HfTa2NbN4 (Cmmm)

The starting structure is that of NbN (Fm-3m), with 1/2 of the Nb replaced by Ta and 1/4 of the Nb replaced by Hf in one ordered arrangement.

How was it computed?
PBE: plane-wave DFT (VASP), gave the structure
PET-MAD-S 1.6: machine-learned potential, relaxed for itself

Computing times, on virtual CPUs of a shared server
Method | k-points | One run
PBE (VASP) | 8×8×12 | 5.7 min on 2 CPUs
TPSS (VASP) | 8×8×12 | 4.1 min on 8 CPUs
PET-MAD-S 1.6 | n/a | under 1 s on 1 CPU
One run is the wall time to compute the 8-atom cell from scratch, at fixed geometry with those k-points, plus any analysis of its bands, orbitals and charges, which differs between methods.

A machine-learned potential finds that this structure, once disturbed, distorts and gains at least 37 meV per atom. The density of states is a broadened average over interpolated bands, and can be 20% or more from the value at the Fermi level itself. The k-mesh alone can make changes of about 3% in the density of states, so its trend here is hardly resolved.

What does the calculation predict?
Property | PBE | PET-MAD-S 1.6
Formation energy (eV/atom) | −1.127 | −1.263
Volume per atom (Å³) | 10.99 | 10.90
Bulk modulus (GPa) | n/a | 260
Density of states at E_F (states/eV per atom) | 0.38 | n/a

It has no band gap in PBE, and the states at the Fermi level are mainly Ta d and Nb d.

What is known of its stability?
At 0 K, PET-MAD-S 1.6 finds it unstable, with imaginary vibration at the zone centre (down to 260i cm⁻¹).

Where are the atoms?
The crystal is orthorhombic (Cmmm). Its primitive cell in POSCAR format:
HfTa2NbN4
1.0
3.1424 -4.4435 0
3.1424 4.4435 0
0 0 3.1496
N Nb Hf Ta
4 1 1 2
Direct
0.7515 0.2485 0
0.246 0.246 0.5
0.754 0.754 0.5
0.2485 0.7515 0
0.5 0.5 0
0 0 0
0 0.5 0.5
0.5 0 0.5